CsRb7As2I2 (Pm)

This crystal was derived from Cs4AsI (C2/m) by rearranging the As and I atoms into a pattern of space group P2/m, then replacing 87.5% of the Cs by Rb in an ordered pattern.

Method
r2SCAN: meta-GGA DFT (VASP), gave the structure
PBEsol: plane-wave DFT (VASP), relaxed for itself

Computing times, on virtual CPUs of a shared Intel Xeon server
Method | k-points | One run
r2SCAN (VASP) | 4×3×2 | not given
r2SCAN (GPAW) | 4×3×2 | 3.8 min on 6 CPUs
PBEsol (VASP) | 4×3×2 | not given
MS-PBEl (VASP) | 4×3×2 | not given
HSE06 (VASP) | 2×1×1 | not given
One run is the wall time to compute the 12-atom cell from scratch, at fixed geometry with those k-points, plus any analysis of its bands, orbitals and charges, which differs between methods.

The formation energy's elemental references include the I2 molecule.

Structure
The crystal is monoclinic (Pm). Its primitive cell in extended XYZ format, in Å:
12
Lattice="-1.7492 -3.0679 5.0194 1.635 -9.0056 -4.9346 8.8848 3.0679 4.9714" pbc="T T T"
As 0.043 -0.008 0.01
As 3.546 -0.027 4.971
I 8.82 -2.967 5.012
I 5.242 -2.934 0.033
Rb 1.928 -9.483 -1.373
Rb 5.118 -2.709 3.88
Rb 1.566 -2.705 -1.108
Rb 3.328 0.406 1.408
Rb 6.87 0.414 6.399
Rb 9.017 -3.239 1.163
Rb 3.611 -6.33 1.142
Cs 7.148 -6.242 -1.324

Properties
Property | r2SCAN | PBEsol
Formation energy (eV/atom) | −0.860 | −0.709
Volume per atom (Å³) | 53.17 | 51.14

It has no band gap in r2SCAN. The hybrid sX-LDA in the program VASP has no result, as it failed a test of convergence. The machine-learned potential SevenNet-0 has no result, as it relaxes the crystal to another structure.

Stability
Its r2SCAN energy of mixing from Cs4AsI and Rb4AsI in the R-3m structure is +6 meV/atom.